Relaxed structures: NbWS3Se

One point defect at a time was put into NbWS3Se: S vacancy (site 3 of 3); W-on-Se antisite; Nb vacancy. The perfect cell has 24 atoms. Its lattice was held, and the atoms relaxed.

A neutral S vacancy (site 3 of 3) in NbWS3Se (P3m1), 24-atom cell, relaxed in rev-vdW-DF2 (VASP):
{"group": "P3m1", "cell": {"a": 6.559, "c": 12.368}, "sites": [["Nb", "1a", 0, 0, 0.7469], ["Nb", "3d", 0.0005, 0.5003, 0.7474], ["S", "1b", "1/3", "2/3", 0.6191], ["S", "1b", "1/3", "2/3", 0.8754], ["S", "3d", 0.0018, 0.5009, 0.3793], ["S", "3d", 0.3332, 0.1666, 0.8751], ["S", "3d", 0.3337, 0.1668, 0.6195], ["Se", "1a", 0, 0, 0.1192], ["Se", "3d", 0.5028, 0.0056, 0.1206], ["W", "1b", "1/3", "2/3", 0.2573], ["W", "3d", 0.3257, 0.1628, 0.2581]]}

A neutral Nb vacancy in NbWS3Se (P3m1), 24-atom cell, relaxed in rev-vdW-DF2 (VASP):
{"group": "P3m1", "cell": {"a": 6.559, "c": 12.368}, "sites": [["Nb", "3d", 0.3215, 0.1607, 0.7472], ["S", "1b", "1/3", "2/3", 0.3804], ["S", "1c", "2/3", "1/3", 0.6224], ["S", "1c", "2/3", "1/3", 0.8724], ["S", "3d", 0.1615, 0.3229, 0.6188], ["S", "3d", 0.1617, 0.3234, 0.876], ["S", "3d", 0.3338, 0.1669, 0.3804], ["Se", "1b", "1/3", "2/3", 0.1196], ["Se", "3d", 0.3336, 0.1668, 0.1196], ["W", "1c", "2/3", "1/3", 0.2577], ["W", "3d", 0.1666, 0.3332, 0.2578]]}
